Relaxed structures: Sr2PtNiO6

Biaxial strain was applied to Sr2PtNiO6 in the (11-20) plane. Positive strain is tensile. The atoms and the rest of the lattice relaxed, so that the only stress is the imposed one.

Sr2PtNiO6 (R-3), relaxed in r2SCAN (VASP):
{"group": "R-3", "cell": {"a": 5.578, "c": 13.102}, "sites": [["Ni", "3a", 0, 0, 0], ["O", "18f", 0.0078, 0.5673, 0.7483], ["Pt", "3b", 0, 0, 0.5], ["Sr", "6c", 0, 0, 0.2493]]}

Sr2PtNiO6 (R-3), -0.5% biaxial strain in the (11-20) plane, relaxed in r2SCAN (VASP):
{"group": "P-1", "cell": {"a": 5.399, "b": 5.411, "c": 5.415, "alpha": 62.37, "beta": 61.9, "gamma": 61.98}, "sites": [["Ni", "1a", 0, 0, 0], ["O", "2i", 0.1816, 0.7594, 0.307], ["O", "2i", 0.2429, 0.6902, 0.8217], ["O", "2i", 0.3079, 0.1811, 0.7525], ["Pt", "1h", 0.5, 0.5, 0.5], ["Sr", "2i", 0.2494, 0.2499, 0.2485]]}

Sr2PtNiO6 (R-3), -0.5% biaxial strain in the (11-20) plane, relaxed in PBEsol (VASP):
{"group": "P-1", "cell": {"a": 5.371, "b": 5.383, "c": 5.389, "alpha": 62.54, "beta": 62.06, "gamma": 62.15}, "sites": [["Ni", "1a", 0, 0, 0], ["O", "2i", 0.1807, 0.7568, 0.3098], ["O", "2i", 0.2448, 0.6876, 0.8224], ["O", "2i", 0.3107, 0.1802, 0.7505], ["Pt", "1h", 0.5, 0.5, 0.5], ["Sr", "2i", 0.2493, 0.2497, 0.2483]]}

Sr2PtNiO6 (R-3), -1% biaxial strain in the (11-20) plane, relaxed in r2SCAN (VASP):
{"group": "P-1", "cell": {"a": 5.372, "b": 5.396, "c": 5.405, "alpha": 62.88, "beta": 61.95, "gamma": 62.09}, "sites": [["Ni", "1a", 0, 0, 0], ["O", "2i", 0.1821, 0.7627, 0.3063], ["O", "2i", 0.2423, 0.6885, 0.824], ["O", "2i", 0.3078, 0.1814, 0.7493], ["Pt", "1h", 0.5, 0.5, 0.5], ["Sr", "2i", 0.2495, 0.2505, 0.2477]]}

Sr2PtNiO6 (R-3), -1% biaxial strain in the (11-20) plane, relaxed in PBEsol (VASP):
{"group": "P-1", "cell": {"a": 5.344, "b": 5.367, "c": 5.381, "alpha": 63.07, "beta": 62.08, "gamma": 62.29}, "sites": [["Ni", "1a", 0, 0, 0], ["O", "2i", 0.1813, 0.7593, 0.3091], ["O", "2i", 0.2436, 0.686, 0.8247], ["O", "2i", 0.3107, 0.1803, 0.7471], ["Pt", "1h", 0.5, 0.5, 0.5], ["Sr", "2i", 0.2494, 0.2503, 0.2475]]}

Sr2PtNiO6 (R-3), -1.5% biaxial strain in the (11-20) plane, relaxed in r2SCAN (VASP):
{"group": "P-1", "cell": {"a": 5.345, "b": 5.382, "c": 5.394, "alpha": 63.38, "beta": 62.01, "gamma": 62.21}, "sites": [["Ni", "1a", 0, 0, 0], ["O", "2i", 0.1827, 0.7658, 0.3057], ["O", "2i", 0.2418, 0.6869, 0.8262], ["O", "2i", 0.3078, 0.1817, 0.7465], ["Pt", "1h", 0.5, 0.5, 0.5], ["Sr", "2i", 0.2496, 0.2512, 0.2469]]}

Sr2PtNiO6 (R-3), -1.5% biaxial strain in the (11-20) plane, relaxed in PBEsol (VASP):
{"group": "P-1", "cell": {"a": 5.317, "b": 5.351, "c": 5.373, "alpha": 63.59, "beta": 62.11, "gamma": 62.44}, "sites": [["Ni", "1a", 0, 0, 0], ["O", "2i", 0.182, 0.7615, 0.3085], ["O", "2i", 0.2425, 0.6845, 0.8268], ["O", "2i", 0.3109, 0.1803, 0.7442], ["Pt", "1h", 0.5, 0.5, 0.5], ["Sr", "2i", 0.2495, 0.2509, 0.2466]]}

Sr2PtNiO6 (R-3), -1.5% biaxial strain in the (11-20) plane, other dimensions held, relaxed in r2SCAN (VASP):
{"group": "P-1", "cell": {"a": 5.345, "b": 5.366, "c": 5.366, "alpha": 62.63, "beta": 61.98, "gamma": 61.98}, "sites": [["Ni", "1a", 0, 0, 0], ["O", "2i", 0.1809, 0.3065, 0.7636], ["O", "2i", 0.2433, 0.8237, 0.6894], ["O", "2i", 0.3069, 0.7515, 0.1815], ["Pt", "1h", 0.5, 0.5, 0.5], ["Sr", "2i", 0.2495, 0.2483, 0.2502]]}

Sr2PtNiO6 (R-3), -1.5% biaxial strain in the (11-20) plane, other dimensions held, relaxed in PBEsol (VASP):
{"group": "P-1", "cell": {"a": 5.317, "b": 5.339, "c": 5.339, "alpha": 62.79, "beta": 62.14, "gamma": 62.14}, "sites": [["Ni", "1a", 0, 0, 0], ["O", "2i", 0.1798, 0.3094, 0.7601], ["O", "2i", 0.2447, 0.8243, 0.6872], ["O", "2i", 0.3099, 0.7499, 0.1804], ["Pt", "1h", 0.5, 0.5, 0.5], ["Sr", "2i", 0.2493, 0.2479, 0.25]]}
